Computed properties of CaTa2O6 (C2/m)

This crystal was built from CaV2O6 (C2/m) by replacing V by Ta.

How was it computed?
We optimised the atoms and lattice with plane-wave PBEsol in our DFT code, keeping the symmetry. We then ran the hybrid HSE06 (our DFT code) on the result. For comparison we relaxed it with the machine-learned potential PET-MAD-S 1.6.

Computing times, on virtual CPUs of a shared AMD EPYC server
Method | k-points | One run
PBEsol (our DFT code) | 8×8×4 | 44 s on 1 CPU
r2SCAN (our DFT code) | 8×8×4 | 27 s on 1 CPU
HISS (our DFT code) | 4×4×2 | 55 s on 1 CPU
HSE06 (our DFT code) | 4×4×2 | 50 s on 1 CPU
HSE06+BSE (VASP) | 7×7×4 | not given
PET-MAD-S 1.6 | n/a | under 1 s on 1 CPU
One run is the wall time to compute the 9-atom cell from scratch, at fixed geometry with those k-points, plus any analysis of its bands, orbitals and charges, which differs between methods. The time of a method with +BSE in its name includes its semilocal bands and screening, but not the run whose gap it borrows.

An atom moved by 1.0 Å as the cell relaxed, so its bonds may not be those that it was built with. The cell's proportions changed by 34% as it relaxed.

Where are the atoms?
data_CaTa2O6
_symmetry_space_group_name_H-M 'C2/m'
_symmetry_Int_Tables_number 12
_cell_length_a 9.962
_cell_length_b 3.812
_cell_length_c 7.225
_cell_angle_alpha 90
_cell_angle_beta 116.35
_cell_angle_gamma 90
loop_
_atom_site_label
_atom_site_fract_x
_atom_site_fract_y
_atom_site_fract_z
O1 0.0157 0 0.6867
O2 0.2995 0 0.4341
O3 0.6617 0 0.1206
Ca1 0 0 0
Ta1 0.1783 0 0.625

Ca has 6 O at 2.34 to 2.40 Å; Ta has 6 O at 1.82 to 2.22 Å.

What does the calculation predict?
Band gap (eV): PBEsol gives 4.19, HSE06 gives 5.83
Formation energy (eV/atom): PBEsol gives −3.035
Volume per atom (Å³): PBEsol gives 13.66, PET-MAD-S 1.6 gives 13.71
Mean static permittivity: PBEsol gives 13.7
Bulk modulus (GPa): PBEsol gives 104, PET-MAD-S 1.6 gives 103
Harmonic-mean electron mass (m_e): PBEsol gives 1.184

In PBEsol the gap is direct; the valence edge is mainly O p; the conduction edge is mainly Ta d. Excitons were added by the Bethe-Salpeter equation (HSE06+BSE, in VASP), on PBEsol bands moved rigidly to the gap of HSE06. In tests, such excitons' binding energies lay up to 35% above those of published calculations. The ions are held still. In a polar crystal their screening weakens the real binding, at times severalfold if it is well under 1 eV. The equation's k-mesh and limited bands can put its refractive index 5% off, or 10% near the absorption edge. HSE06's gap is often 1 to 3 eV too narrow in a wide-gap crystal, and about 1 eV in a thin film, which puts the excitons too low by as much, and an index up to 15% too high. In HSE06+BSE, the lowest direct exciton's binding energy is 1.03 eV, the lowest bright exciton's energy is 5.23 eV and the mean refractive index at 589 nm is 2.04. The binding energy counts from the smallest direct gap, and that exciton is dark or weak.

What is known of its stability?
At 0 K, PBEsol finds no imaginary vibration at the zone centre.